Relaxed structures: In2GaAlN4

In In2GaAlN4, one Ga atom in 4 was replaced by Si, Cd or Hg. All runs used one cell of 32 atoms, in which the atoms and the lattice relaxed.

Hg substituting for Ga in In2GaAlN4 (I-4), 1 in 4, spin-polarized, relaxed in PBE:
{"group": "I-4", "cell": {"a": 6.783, "c": 19.119}, "sites": [["Al", "8g", 0.2452, 0.7546, 0.6278], ["Ga", "2b", 0, 0, 0.5], ["Ga", "2c", 0, 0.5, 0.25], ["Ga", "2d", 0, 0.5, 0.75], ["Hg", "2a", 0, 0, 0], ["In", "4e", 0, 0, 0.2453], ["In", "4f", 0, 0.5, 0.0009], ["In", "8g", 0.2433, 0.755, 0.3723], ["N", "8g", 0.0215, 0.2597, 0.9265], ["N", "8g", 0.0237, 0.728, 0.1852], ["N", "8g", 0.0242, 0.7388, 0.69], ["N", "8g", 0.0253, 0.2311, 0.4361]]}
